Zr2Br3Cl5 (P1)

Zr2Br3Cl5 was built from ZrCl4 (P2/c) by replacing 37.5% of the Cl by Br in an ordered pattern.

GPAW relaxed the cell in PBE+D3(BJ), with GPAW's PBE PAW data sets, plane waves to 550 eV, Gaussian smearing of 0.02 eV, D3(BJ) dispersion. That geometry also served for the hybrid HSE06@PBE (GPAW).

Computing times, on virtual CPUs of a shared server
Method | k-points | One run
PBE+D3(BJ) (GPAW) | 4×3×4 | 5.1 min on 2 CPUs
HSE06@PBE (GPAW) | 2×2×2 | 1.9 min on 2 CPUs
One run is the wall time to compute the 10-atom cell from scratch, at fixed geometry with those k-points, plus any analysis of its bands, orbitals and charges, which differs between methods.

The HSE06@PBE k-mesh misses a band edge, which was reached by a step of 0.11 eV along the PBE+D3(BJ) bands. The formation energy's elemental references include the Br2 molecule.

data_Zr2Br3Cl5
_symmetry_space_group_name_H-M 'P1'
_symmetry_Int_Tables_number 1
_cell_length_a 6.298
_cell_length_b 6.469
_cell_length_c 7.594
_cell_angle_alpha 90.65
_cell_angle_beta 90.3
_cell_angle_gamma 108.51
loop_
_atom_site_label
_atom_site_fract_x
_atom_site_fract_y
_atom_site_fract_z
Cl1 0.9744 0.2459 0.367
Cl2 0.5084 0.7781 0.8919
Cl3 0.4971 0.223 0.1113
Br1 0.0113 0.7388 0.6281
Br2 0.0011 0.2521 0.8906
Cl4 0.4848 0.2498 0.6433
Br3 0.5067 0.7262 0.3631
Cl5 0.0077 0.7827 0.1023
Zr1 0.2579 0.0038 0.8387
Zr2 0.7506 0.9995 0.1636

Zr has 2 Br at 2.48 to 2.82 and 4 Cl at 2.33 to 2.68 Å.

Method | Band gap (eV) | Formation energy (eV/atom) | Volume per atom (Å³)
PBE+D3(BJ) | 3.05 | −1.836 | 29.34
HSE06@PBE | 4.52 | n/a | n/a

In PBE+D3(BJ) the gap is nearly direct; the valence edge is mainly Br p; the conduction edge is mainly Zr d.